Crystal record: RbKLa2Se4 (C2/m)

This crystal was derived from RbKLa2Te4 (C2/m; itself made from KLaO2 by substitution) by replacing Te by Se.

PBE: plane-wave DFT (Quantum ESPRESSO), gave the structure
HSEsol: hybrid DFT (VASP), at the PBE geometry
PET-OMat-S+D3(BJ): machine-learned potential, relaxed for itself

Computing times, on virtual CPUs of a shared server
Method | k-points | One run
PBE (Quantum ESPRESSO) | 6×6×3 | 3.9 min on 8 CPUs
revTPSS (VASP) | 6×6×3 | not given
HSEsol (VASP) | 3×3×2 | not given
PET-OMat-S+D3(BJ) | n/a | under 1 s on 1 CPU
One run is the wall time to compute the 8-atom cell from scratch, at fixed geometry with those k-points, plus any analysis of its bands, orbitals and charges, which differs between methods.

The HSEsol k-mesh misses a band edge, which was reached by a step of 0.09 eV along the PBE bands.

Property | Method and value
Band gap (eV) | PBE gives 2.29, HSEsol gives 3.01
Formation energy (eV/atom) | PBE gives −1.815, PET-OMat-S+D3(BJ) gives −1.826
Volume per atom (Å³) | PBE gives 33.82, PET-OMat-S+D3(BJ) gives 32.39
Bulk modulus (GPa) | PET-OMat-S+D3(BJ) gives 34
Harmonic-mean hole mass (m_e) | PBE gives 0.64

In PBE the gap is indirect; the valence edge is mainly Se p; the conduction edge is mainly La d. The hybrid PBE0@PBE in the program GPAW has no result, as it didn't converge within the allowed steps.

At 0 K, PET-OMat-S+D3(BJ) finds no imaginary vibration in a supercell of 64 atoms.

Monoclinic, C2/m (No. 12), with a = 15.878 Å, b = 4.465 Å, c = 7.735 Å, β = 99.3°
K 2a (0, 0, 0)
Rb 2d (0, 1/2, 1/2)
Se 4i (0.1482, 0, 0.380), 4i (0.3544, 0, 0.115)
La 4i (0.2489, 0, 0.750)

Rb has 6 Se at 3.46 to 3.48 Å; K has 6 Se at 3.43 to 3.45 Å; La has 6 Se at 3.03 to 3.05 Å.